Relaxed structures: BaSrTi2O6

In BaSrTi2O6, one O atom in 18 (site 3 of 4) was replaced by N or F. All runs used one cell of 30 atoms, in which the atoms and the lattice relaxed.

N substituting for O (site 3 of 4) in BaSrTi2O6 (P4mm), 1 in 18, spin-polarized, relaxed in PBEsol (VASP):
30
Lattice="-3.9311 -3.949 0 0 0 -7.9748 7.864 -3.9507 0" pbc="T T T"
O 0 -5.921 -7.653
O 1.965 -3.951 -7.654
O -1.964 -3.948 -7.654
O 0.001 -1.978 -7.653
O 3.933 -5.925 -7.633
O 5.898 -3.95 -7.649
Ti 0.001 -3.95 -7.568
Ti 3.931 -3.946 -7.568
Ti 0.001 -0.004 -7.568
Sr 1.942 -5.923 -5.68
O 0.001 -3.95 -5.733
O 3.931 -3.91 -5.733
Sr -1.941 -1.976 -5.68
Sr 1.966 -1.975 -5.651
O 0.001 -0.04 -5.733
O -0.009 -5.889 -3.81
N 3.933 -5.925 -3.802
O 1.979 -3.964 -3.797
O 5.898 -3.95 -3.799
O -1.977 -3.935 -3.797
O 0.01 -2.01 -3.81
Ti 3.923 -3.95 -3.665
Ti -3.922 -3.949 -3.665
Ti 0.001 -3.95 -3.661
O 0.001 -3.95 -1.771
O 3.933 -3.931 -1.759
O -0.001 -0.019 -1.759
Ba 1.965 -5.925 -1.661
Ba -1.964 -1.974 -1.661
Ba 1.966 -1.975 -1.672

F substituting for O (site 3 of 4) in BaSrTi2O6 (P4mm), 1 in 18, relaxed in PBEsol (VASP):
30
Lattice="-3.936 -3.9796 0 0 0 -7.8722 7.8723 -3.9799 0" pbc="T T T"
Ti 3.93 -7.955 -7.541
O 3.936 -5.97 -7.535
O -1.971 -3.983 -7.522
Ti 0 -3.98 -7.547
O 1.971 -3.977 -7.522
Ti 3.942 -3.984 -7.541
O 5.904 -3.98 -7.524
O -0.009 -1.982 -7.511
O 3.946 -1.998 -7.511
Sr 1.967 -5.953 -5.672
Sr -1.967 -2.006 -5.672
Sr 1.968 -1.99 -5.674
O 3.932 -7.924 -5.602
O 0 -3.98 -5.614
O 3.941 -4.015 -5.602
O -0.013 -5.958 -3.725
F 3.936 -5.97 -3.715
O -1.983 -3.955 -3.713
Ti 0 -3.98 -3.689
O 1.983 -4.004 -3.713
O 5.904 -3.98 -3.712
Ti 3.936 -3.825 -3.683
O 0.013 -2.001 -3.725
Ti 0.001 -0.155 -3.683
Ba 1.973 -5.959 -1.656
O 0 -3.98 -1.689
O 3.941 -3.98 -1.707
O 7.867 -3.98 -1.707
Ba -1.973 -2 -1.656
Ba 1.968 -1.99 -1.642
